Tetragonal Hf3TiIr2Al16 from first principles

Hf3TiIr2Al16 was modelled from Hf2IrAl8 (P4/mmm) by replacing 25% of the Hf by Ti in an ordered pattern.

We optimised the atoms and lattice with plane-wave r2SCAN in our DFT code, keeping the symmetry. For comparison we relaxed it with the hybrid HSE06 (our DFT code), PBEsol (VASP) and the machine-learned potential PET-OMat-S.

Computing times, on virtual CPUs of a shared AMD EPYC server
Method | k-points | One run
r2SCAN (our DFT code) | 6×6×6 | 2.6 min on 1 CPU
r2SCAN (VASP) | 6×6×6 | not given
PBEsol (VASP) | 6×6×6 | not given
TM (VASP) | 6×6×6 | not given
r2SCAN+D3(BJ)-ATM (our DFT code) | 6×6×6 | 1.7 min on 1 CPU
HSE06 (our DFT code) | 6×6×6 | 2.4 min on 16 CPUs
PET-OMat-S | n/a | under 1 s on 1 CPU
One run is the wall time to compute the 22-atom cell from scratch, at fixed geometry with those k-points, plus any analysis of its bands, orbitals and charges, which differs between methods.

HSE06 tends to make a metal's bands too wide and its moments too large, so a GGA is often nearer to measurement. The density of states is a broadened average over interpolated bands, and can be 20% or more from the value at the Fermi level itself.

Property | r2SCAN | HSE06 | PBEsol | PET-OMat-S
Formation energy (eV/atom) | −0.541 | −0.560 | −0.486 | −0.496
Volume per atom (Å³) | 16.61 | 16.66 | 16.53 | 16.94
Bulk modulus (GPa) | n/a | n/a | n/a | 114
Density of states within 0.4 eV of E_F (states/eV per atom) | 0.36 | 0.31 | 0.40 | n/a

It has no band gap in r2SCAN. It has none in HSE06 either.

At 0 K, PET-OMat-S finds no imaginary vibration at the zone centre.

Tetragonal, I4mm (No. 107), with a = 5.842 Å, c = 21.412 Å
Al 8c (0.247, 0.247, 0.2484), 4b (0, 1/2, 0.1560), 4b (0, 1/2, 0.3436), 8c (0.248, 0.248, 0.0653), 8c (0.250, 0.250, 0.4364)
Ti 2a (0, 0, 0.1572)
Hf 2a (0, 0, 0.6575), 2a (0, 0, 0.3425), 2a (0, 0, 0.8419)
Ir 2a (0, 0, 0.0004), 2a (0, 0, 0.5009)